Hexagonal Hf2Zr3In from first principles

This crystal was derived from Hf2Zr3Ga (P-6m2; itself made from HfZr by substitution) by replacing Ga by In.

Method
The geometry is from PBEsol (VASP, 450 eV cutoff) under symmetry constraints. Single-point runs followed with rSCAN (VASP). Values from the machine-learned potential PET-OMat-S follow a separate relaxation.

Computing times, on virtual CPUs of a shared server
Method | k-points | One run
PBEsol (VASP) | 14×14×3 | 2.6 min on 1 CPU
rSCAN (VASP) | 14×14×3 | 6.3 min on 2 CPUs
PET-OMat-S | n/a | under 1 s on 1 CPU
One run is the wall time to compute the 6-atom cell from scratch, at fixed geometry with those k-points, plus any analysis of its bands, orbitals and charges, which differs between methods.

The density of states is a broadened average over interpolated bands, and can be 20% or more from the value at the Fermi level itself.

Structure
{"space_group": "P-6m2 (No. 187)", "abc_angstrom": [3.19, 3.19, 15.125], "angles": [90, 90, 120], "sites": [["In", "1b", 0, 0, 0.5], ["Zr", "1e", 0.6667, 0.3333, 0], ["Zr", "2i", 0.6667, 0.3333, 0.3314], ["Hf", "2g", 0, 0, 0.1675]]}

Properties
Property | Method and value
Formation energy (eV/atom) | PBEsol gives −0.079, PET-OMat-S gives −0.068
Volume per atom (Å³) | PBEsol gives 22.22, PET-OMat-S gives 23.11
Bulk modulus (GPa) | PET-OMat-S gives 93
Density of states at E_F (states/eV per atom) | PBEsol gives 0.88, rSCAN gives 0.75

It has no band gap in PBEsol, and the states at the Fermi level are mainly Zr d and Hf d.

Stability
At 0 K, PET-OMat-S finds no imaginary vibration in a supercell of 24 atoms.